Relaxed structures: FeZnPBr

Biaxial strain was applied to FeZnPBr in the (100) plane. Positive strain is tensile. Indices refer to the conventional cell of the ordered crystal (Cm). The atoms and the rest of the lattice relaxed, so that the only stress is the imposed one.

FeZnPBr (Pm), -0.8% biaxial strain in the (100) plane, spin-polarized, relaxed in PBE (VASP):
{"group": "Pm", "cell": {"a": 6.927, "b": 3.423, "c": 7.076, "beta": 117.69}, "sites": [["Br", "1a", 0.7526, 0, 0.2391], ["Br", "1b", 0.2526, 0.5, 0.2391], ["Fe", "1a", 0.0193, 0, 0.9133], ["Fe", "1b", 0.5193, 0.5, 0.9133], ["P", "1a", 0.2589, 0, 0.7731], ["P", "1b", 0.759, 0.5, 0.7731], ["Zn", "1a", 0.4691, 0, 0.5745], ["Zn", "1b", 0.9692, 0.5, 0.5745]]}

FeZnPBr (Pm), +0.8% biaxial strain in the (100) plane, spin-polarized, relaxed in PBE (VASP):
{"group": "Pm", "cell": {"a": 6.889, "b": 3.479, "c": 7.181, "beta": 118.57}, "sites": [["Br", "1a", 0.4835, 0, 0.2392], ["Br", "1b", 0.9835, 0.5, 0.2392], ["Fe", "1a", 0.8929, 0, 0.9127], ["Fe", "1b", 0.3927, 0.5, 0.9126], ["P", "1a", 0.5146, 0, 0.7722], ["P", "1b", 0.0146, 0.5, 0.7719], ["Zn", "1a", 0.1091, 0, 0.5761], ["Zn", "1b", 0.6091, 0.5, 0.5761]]}

FeZnPBr (Pm), +1.6% biaxial strain in the (100) plane, spin-polarized, relaxed in PBE (VASP):
{"group": "Pm", "cell": {"a": 6.874, "b": 3.506, "c": 7.149, "beta": 117.82}, "sites": [["Br", "1a", 0.4822, 0, 0.2396], ["Br", "1b", 0.9821, 0.5, 0.2395], ["Fe", "1a", 0.8916, 0, 0.9113], ["Fe", "1b", 0.3917, 0.5, 0.9114], ["P", "1a", 0.5152, 0, 0.7727], ["P", "1b", 0.0153, 0.5, 0.7727], ["Zn", "1a", 0.1109, 0, 0.5764], ["Zn", "1b", 0.611, 0.5, 0.5765]]}

FeZnPBr (Pm), +1.6% biaxial strain in the (100) plane, other dimensions held, spin-polarized, relaxed in PBE (VASP):
{"group": "Pm", "cell": {"a": 6.935, "b": 3.506, "c": 7.247, "beta": 118.58}, "sites": [["Br", "1a", 0.4844, 0, 0.2388], ["Br", "1b", 0.9845, 0.5, 0.2389], ["Fe", "1a", 0.8922, 0, 0.9117], ["Fe", "1b", 0.3921, 0.5, 0.9117], ["P", "1a", 0.5144, 0, 0.7722], ["P", "1b", 0.0143, 0.5, 0.7721], ["Zn", "1a", 0.1091, 0, 0.5773], ["Zn", "1b", 0.609, 0.5, 0.5773]]}
